Computed properties of Ag2CdGeSe4 (I-42m)

This crystal was modelled from Cu2CdGeSe4 (I-42m) by replacing Cu by Ag.

We optimised the atoms and lattice with plane-wave PBE, keeping the symmetry. We then ran the hybrid HSE03 on the result. For comparison we relaxed it with the machine-learned potential SevenNet-l3i5+D3(BJ) and r2SCAN.

Computing times, on virtual CPUs of a shared Intel Xeon (Granite Rapids) server
Method | k-points | One run
PBE | 6×6×6 | 2.2 min on 1 CPU
r2SCAN | 6×6×6 | 75 s on 1 CPU
HSE03 | 3×3×3 | 3.1 min on 2 CPUs
SevenNet-l3i5+D3(BJ) | n/a | under 1 s on 1 CPU
One run is the wall time to compute the 8-atom cell from scratch, at fixed geometry with those k-points, plus any analysis of its bands, orbitals and charges, which differs between methods.

The crystal is tetragonal (I-42m). Its primitive cell in extended XYZ format, in Å:
8
Lattice="-2.9865 -2.9865 6.1189 2.9865 2.9865 6.1189 -2.9865 2.9865 -6.1189" pbc="T T T"
Ag 0 2.987 3.059
Ag -2.987 0 3.059
Ge 0 0 6.119
Se -1.618 1.618 1.466
Se 1.369 1.369 4.653
Se -1.369 -1.369 4.653
Se -1.369 1.369 7.585
Cd 0 0 0

Cd has 4 Se at 2.72 Å; Ag has 4 Se at 2.65 Å; Ge has 4 Se at 2.43 Å.

At 0 K, PBE finds no imaginary vibration at the zone centre, though SevenNet-l3i5+D3(BJ) finds a vibration that is very soft or unstable.

Property | PBE | HSE03 | SevenNet-l3i5+D3(BJ) | r2SCAN
Band gap (eV) | 0.00 | 0.55 | n/a | 0.29
Formation energy (eV/atom) | −0.306 | n/a | −0.243 | n/a
Volume per atom (Å³) | 27.29 | n/a | 26.20 | 26.45
Bulk modulus (GPa) | 47 | n/a | 52 | n/a
Shear modulus (GPa) | 15 | n/a | 9 | n/a
Debye temperature from elasticity (K) | 182 | n/a | 144 | n/a
Highest TO phonon at Γ (cm⁻¹) | 249 | n/a | 260 | 267

It has no band gap in PBE.